Relaxed structures: WN

In WN, one W atom in 18 was replaced by Al, Zn or Re. All runs used one cell of 36 atoms, in which the atoms and the lattice relaxed.

Al substituting for W in WN (P-6m2), 1 in 18, relaxed in r2SCAN:
{"group": "R3m", "cell": {"a": 8.555, "c": 17.232}, "sites": [["Al", "3a", 0, 0, 0.9995], ["N", "9b", 0.1082, 0.2165, 0.0802], ["N", "9b", 0.1083, 0.2166, 0.918], ["N", "9b", 0.1104, 0.5552, 0.4158], ["N", "9b", 0.1107, 0.5554, 0.2511], ["N", "9b", 0.1108, 0.2216, 0.4203], ["N", "9b", 0.1109, 0.2218, 0.2481], ["W", "3a", 0, 0, 0.1639], ["W", "3a", 0, 0, 0.3322], ["W", "3a", 0, 0, 0.501], ["W", "3a", 0, 0, 0.6677], ["W", "3a", 0, 0, 0.835], ["W", "18c", 0.0002, 0.3345, 0.5], ["W", "18c", 0.0023, 0.3334, 0.3334]]}

Al substituting for W in WN (P-6m2), 1 in 18, relaxed in PBEsol:
{"group": "R3m", "cell": {"a": 8.523, "c": 17.157}, "sites": [["Al", "3a", 0, 0, 0.9997], ["N", "9b", 0.1085, 0.217, 0.9177], ["N", "9b", 0.1085, 0.2171, 0.0806], ["N", "9b", 0.1102, 0.5551, 0.416], ["N", "9b", 0.1106, 0.5553, 0.2511], ["N", "9b", 0.1108, 0.2216, 0.4198], ["N", "9b", 0.1109, 0.2218, 0.2482], ["W", "3a", 0, 0, 0.1644], ["W", "3a", 0, 0, 0.3325], ["W", "3a", 0, 0, 0.5011], ["W", "3a", 0, 0, 0.6678], ["W", "3a", 0, 0, 0.8348], ["W", "18c", 0, 0.3341, 0.5], ["W", "18c", 0.0022, 0.3334, 0.3333]]}

Zn substituting for W in WN (P-6m2), 1 in 18, relaxed in r2SCAN:
{"group": "R3m", "cell": {"a": 8.555, "c": 17.364}, "sites": [["N", "9b", 0.1066, 0.5533, 0.0851], ["N", "9b", 0.1079, 0.554, 0.9122], ["N", "9b", 0.1084, 0.5542, 0.5851], ["N", "9b", 0.1096, 0.2192, 0.5796], ["N", "9b", 0.1106, 0.2212, 0.7571], ["N", "9b", 0.1111, 0.2222, 0.0816], ["W", "3a", 0, 0, 0.1666], ["W", "3a", 0, 0, 0.4939], ["W", "3a", 0, 0, 0.66], ["W", "3a", 0, 0, 0.8341], ["W", "3a", 0, 0, 0.9983], ["W", "18c", 0, 0.3331, 0.1676], ["W", "18c", 0.0023, 0.3415, 0.3349], ["Zn", "3a", 0, 0, 0.3298]]}

Zn substituting for W in WN (P-6m2), 1 in 18, relaxed in PBEsol:
{"group": "R3m", "cell": {"a": 8.531, "c": 17.215}, "sites": [["N", "9b", 0.1075, 0.5538, 0.0856], ["N", "9b", 0.1084, 0.5542, 0.9124], ["N", "9b", 0.1097, 0.5549, 0.5849], ["N", "9b", 0.1101, 0.2202, 0.754], ["N", "9b", 0.1102, 0.2204, 0.5816], ["N", "9b", 0.1104, 0.5552, 0.7484], ["W", "3a", 0, 0, 0.0001], ["W", "3a", 0, 0, 0.1672], ["W", "3a", 0, 0, 0.4966], ["W", "3a", 0, 0, 0.6645], ["W", "3a", 0, 0, 0.8345], ["W", "18c", 0.0006, 0.3335, 0.5003], ["W", "18c", 0.0007, 0.3373, 0.3339], ["Zn", "3a", 0, 0, 0.3315]]}

Re substituting for W in WN (P-6m2), 1 in 18, relaxed in r2SCAN:
36
Lattice="0 -4.919 -5.8911 4.2636 2.4592 -5.8908 4.2636 -2.4592 5.8908" pbc="T T T"
W 4.23 -2.385 -8.896
N 2.837 -3.225 -7.566
N 5.677 -3.28 -7.34
N 4.238 -0.808 -7.251
W 1.485 -2.534 -5.966
W 4.19 -2.534 -5.966
W 7.101 -2.463 -5.845
W 2.837 0.001 -5.752
Re 2.837 -4.92 -5.539
N 5.632 -3.306 -4.586
N 4.28 -0.829 -4.398
N 2.837 -3.24 -4.259
W 5.708 -4.844 -3.005
W 1.336 -2.47 -3.008
W 4.338 -2.47 -3.008
W 5.725 -0.056 -3.006
W 2.837 0 -2.923
W 2.837 -4.916 -2.841
W 7.101 -2.451 -2.745
N 1.368 -0.846 -1.675
N 4.306 -0.846 -1.675
N 4.261 -5.74 -1.449
N 2.837 -3.28 -1.431
N 5.7 -3.267 -1.36
N 7.101 -0.846 -1.346
W 1.447 -2.371 -0.068
W 4.228 -2.371 -0.068
W 0.094 -0.025 -0.072
W 5.58 -0.025 -0.072
N 4.306 -5.765 1.305
N 2.837 -3.235 1.325
N 5.658 -3.288 1.493
N 7.101 -0.799 1.505
N 1.379 -0.837 1.625
N 4.295 -0.837 1.625
W 4.213 -2.515 2.884

Re substituting for W in WN (P-6m2), 1 in 18, relaxed in PBEsol:
36
Lattice="0 -4.9149 -5.8062 4.2505 2.4595 -5.8079 4.2505 -2.4595 5.8079" pbc="T T T"
W 4.227 -2.428 -8.757
N 2.828 -3.24 -7.415
N 5.666 -3.276 -7.216
N 4.234 -0.813 -7.218
W 1.452 -2.5 -5.861
W 4.205 -2.5 -5.861
W 7.079 -2.455 -5.736
W 2.828 -0.001 -5.712
Re 2.828 -4.917 -5.499
N 5.649 -3.288 -4.392
N 4.257 -0.828 -4.355
N 2.828 -3.235 -4.263
W 1.38 -2.456 -2.95
W 4.277 -2.456 -2.95
W 5.683 -0.035 -2.954
W 5.68 -4.887 -2.949
W 2.828 0.001 -2.862
W 2.828 -4.921 -2.797
W 7.079 -2.466 -2.813
N 1.38 -0.838 -1.602
N 4.277 -0.838 -1.602
N 4.241 -5.736 -1.408
N 2.828 -3.272 -1.445
N 5.674 -3.273 -1.41
N 7.079 -0.832 -1.438
W 1.432 -2.391 -0.064
W 4.225 -2.391 -0.064
W 0.051 -0.012 -0.059
W 5.606 -0.012 -0.059
N 4.258 -5.747 1.416
N 2.828 -3.247 1.374
N 7.079 -0.803 1.43
N 5.65 -3.288 1.453
N 1.385 -0.838 1.573
N 4.272 -0.838 1.573
W 4.224 -2.495 2.854
